Relaxed structures: TaNbN2

Hydrostatic pressure was applied to TaNbN2. The atoms and the lattice relaxed at each pressure.

TaNbN2 (Cm), unstable to distortion according to a learned potential, relaxed in r2SCAN (VASP):
{"group": "Cm", "cell": {"a": 13.27, "b": 3.161, "c": 5.463, "beta": 114.24}, "sites": [["N", "2a", 0.0714, 0, 0.738], ["N", "2a", 0.0736, 0.5, 0.2428], ["N", "2a", 0.32, 0, 0.6507], ["N", "2a", 0.3242, 0.5, 0.1572], ["Nb", "2a", 0.2336, 0, 0.9029], ["Nb", "2a", 0.4834, 0, 0.8155], ["Ta", "2a", 0.2371, 0.5, 0.4011], ["Ta", "2a", 0.4868, 0.5, 0.3219]]}

TaNbN2 (Cm), unstable to distortion according to a learned potential, relaxed in PBEsol (VASP):
{"group": "Cm", "cell": {"a": 13.186, "b": 3.148, "c": 5.426, "beta": 114.26}, "sites": [["N", "2a", 0.0709, 0, 0.7392], ["N", "2a", 0.0729, 0.5, 0.2426], ["N", "2a", 0.3202, 0, 0.6502], ["N", "2a", 0.3232, 0.5, 0.155], ["Nb", "2a", 0.2342, 0, 0.9022], ["Nb", "2a", 0.4844, 0, 0.8171], ["Ta", "2a", 0.2373, 0.5, 0.4019], ["Ta", "2a", 0.4869, 0.5, 0.3218]]}

TaNbN2 (Cm), at 3 GPa, relaxed in r2SCAN (VASP):
{"group": "Cm", "cell": {"a": 13.244, "b": 3.146, "c": 5.433, "beta": 114.19}, "sites": [["N", "2a", 0.0717, 0, 0.739], ["N", "2a", 0.0735, 0.5, 0.243], ["N", "2a", 0.3204, 0, 0.6504], ["N", "2a", 0.3241, 0.5, 0.1571], ["Nb", "2a", 0.2336, 0, 0.9021], ["Nb", "2a", 0.4835, 0, 0.8155], ["Ta", "2a", 0.2367, 0.5, 0.401], ["Ta", "2a", 0.4865, 0.5, 0.3218]]}

TaNbN2 (Cm), at 3 GPa, relaxed in PBEsol (VASP):
{"group": "Cm", "cell": {"a": 13.168, "b": 3.13, "c": 5.397, "beta": 114.19}, "sites": [["N", "2a", 0.0714, 0, 0.4026], ["N", "2a", 0.0728, 0.5, 0.9036], ["N", "2a", 0.3204, 0, 0.9901], ["N", "2a", 0.3233, 0.5, 0.4915], ["Nb", "2a", 0.2341, 0, 0.5662], ["Nb", "2a", 0.4842, 0, 0.1519], ["Ta", "2a", 0.237, 0.5, 0.0726], ["Ta", "2a", 0.4868, 0.5, 0.6514]]}

TaNbN2 (Cm), at 6 GPa, relaxed in r2SCAN (VASP):
{"group": "Cm", "cell": {"a": 13.214, "b": 3.13, "c": 5.405, "beta": 114.1}, "sites": [["N", "2a", 0.0719, 0, 0.7396], ["N", "2a", 0.0735, 0.5, 0.2427], ["N", "2a", 0.3206, 0, 0.6505], ["N", "2a", 0.3241, 0.5, 0.157], ["Nb", "2a", 0.2336, 0, 0.9019], ["Nb", "2a", 0.4834, 0, 0.8155], ["Ta", "2a", 0.2365, 0.5, 0.4009], ["Ta", "2a", 0.4864, 0.5, 0.3218]]}

TaNbN2 (Cm), at 6 GPa, relaxed in PBEsol (VASP):
{"group": "Cm", "cell": {"a": 13.147, "b": 3.113, "c": 5.368, "beta": 114.09}, "sites": [["N", "2a", 0.0715, 0, 0.7408], ["N", "2a", 0.0731, 0.5, 0.2421], ["N", "2a", 0.3206, 0, 0.6511], ["N", "2a", 0.3235, 0.5, 0.1548], ["Nb", "2a", 0.2339, 0, 0.9017], ["Nb", "2a", 0.4839, 0, 0.8165], ["Ta", "2a", 0.2368, 0.5, 0.4011], ["Ta", "2a", 0.4866, 0.5, 0.322]]}

TaNbN2 (Cm), at 12 GPa, relaxed in r2SCAN (VASP):
{"group": "Cm", "cell": {"a": 13.175, "b": 3.1, "c": 5.349, "beta": 113.92}, "sites": [["N", "2a", 0.072, 0, 0.7412], ["N", "2a", 0.0739, 0.5, 0.243], ["N", "2a", 0.3209, 0, 0.6513], ["N", "2a", 0.3245, 0.5, 0.1558], ["Nb", "2a", 0.2331, 0, 0.9012], ["Nb", "2a", 0.4829, 0, 0.8155], ["Ta", "2a", 0.2363, 0.5, 0.4001], ["Ta", "2a", 0.4863, 0.5, 0.3219]]}

TaNbN2 (Cm), at 12 GPa, relaxed in PBEsol (VASP):
{"group": "Cm", "cell": {"a": 13.106, "b": 3.083, "c": 5.311, "beta": 113.89}, "sites": [["N", "2a", 0.0718, 0, 0.401], ["N", "2a", 0.0734, 0.5, 0.904], ["N", "2a", 0.3212, 0, 0.9912], ["N", "2a", 0.3237, 0.5, 0.4936], ["Nb", "2a", 0.2336, 0, 0.5666], ["Nb", "2a", 0.4836, 0, 0.1505], ["Ta", "2a", 0.2365, 0.5, 0.0726], ["Ta", "2a", 0.4863, 0.5, 0.6505]]}
